Relaxed structures: Cs2ClBr

In Cs2ClBr, one Br atom in 7 was replaced by S, Se or I. All runs used one cell of 28 atoms, in which the atoms and the lattice relaxed.

S substituting for Br in Cs2ClBr (R-3m), 1 in 7, spin-polarized, relaxed in PBE:
{"group": "R-3", "cell": {"a": 13.475, "c": 25.149}, "sites": [["Br", "18f", 0.049, 0.8094, 0.6666], ["Cl", "3b", 0, 0, 0.5], ["Cl", "18f", 0.0466, 0.8081, 0.1673], ["Cs", "6c", 0, 0, 0.2468], ["Cs", "18f", 0.0466, 0.812, 0.913], ["Cs", "18f", 0.0484, 0.8099, 0.4203], ["S", "3a", 0, 0, 0]]}

Se substituting for Br in Cs2ClBr (R-3m), 1 in 7, spin-polarized, relaxed in PBE:
{"group": "R-3", "cell": {"a": 13.502, "c": 25.234}, "sites": [["Br", "18f", 0.0481, 0.8091, 0.6668], ["Cl", "3b", 0, 0, 0.5], ["Cl", "18f", 0.0484, 0.8094, 0.1671], ["Cs", "6c", 0, 0, 0.2465], ["Cs", "18f", 0.0472, 0.8096, 0.42], ["Cs", "18f", 0.0477, 0.8088, 0.9118], ["Se", "3a", 0, 0, 0]]}

I substituting for Br in Cs2ClBr (R-3m), 1 in 7, relaxed in PBE:
{"group": "R-3", "cell": {"a": 13.58, "c": 25.22}, "sites": [["Br", "18f", 0.0456, 0.2365, 0.1671], ["Cl", "3a", 0, 0, 0], ["Cl", "18f", 0.0512, 0.2388, 0.6662], ["Cs", "6c", 0, 0, 0.2545], ["Cs", "18f", 0.0452, 0.2363, 0.9198], ["Cs", "18f", 0.0497, 0.2463, 0.411], ["I", "3b", 0, 0, 0.5]]}
